Crystal record: In2Ga3P5 (C2)

This crystal was derived from In2Ga3N5 (C2; itself made from GaN by substitution) by replacing N by P.

Method
Structure relaxed by PBEsol in the program VASP. Also run on that structure: the hybrid HSE06@PBE (GPAW). Relaxed separately: the machine-learned potential PET-MAD-S 1.6+D3(BJ).

Computing times, on virtual CPUs of a shared server
Method | k-points | One run
PBEsol (VASP) | 6×6×4 | not given
r2SCAN (GPAW) | 6×6×4 | 14 min on 8 CPUs
HSE06@PBE (GPAW) | 3×3×3 | 5.3 min on 4 CPUs
One run is the wall time to compute the 10-atom cell from scratch, at fixed geometry with those k-points, plus any analysis of its bands, orbitals and charges, which differs between methods.

The formation energy's elemental references include orthorhombic P.

Structure
The crystal is monoclinic (C2). Its primitive cell in fractional coordinates:
a, b, c = 6.853, 6.853, 8.846 Å; α, β, γ = 129.95°, 129.95°, 48.37°
P 0.3722 0.2405 0.9159
P 0.7595 0.6278 0.0841
P 0.135 0.0345 0.2813
P 0.5161 0.4839 0.5
P 0.9655 0.865 0.7187
Ga 0.4045 0.8047 0.8076
Ga 0.8018 0.1982 0
Ga 0.1953 0.5955 0.1924
In 0.6 0.9999 0.3959
In 0.0001 0.4 0.6041

Properties
Property | Method and value
Band gap (eV) | PBEsol gives 1.22, HSE06@PBE gives 2.09
Formation energy (eV/atom) | PBEsol gives −0.314, PET-MAD-S 1.6+D3(BJ) gives −0.443
Volume per atom (Å³) | PBEsol gives 22.05, PET-MAD-S 1.6+D3(BJ) gives 21.94
Bulk modulus (GPa) | PET-MAD-S 1.6+D3(BJ) gives 75
Harmonic-mean electron mass (m_e) | PBEsol gives 0.085

In PBEsol the gap is direct; the valence edge is mainly P p; the conduction edge is mainly P s and Ga s. Local-orbital vdW-DF in the program SIESTA disagrees on the volume per atom, giving 24.34 Å³. The tight-binding model GFN1-xTB disagrees on the volume per atom, giving 23.63 Å³.

Stability
At 0 K, PET-MAD-S 1.6+D3(BJ) finds no imaginary vibration in a supercell of 80 atoms.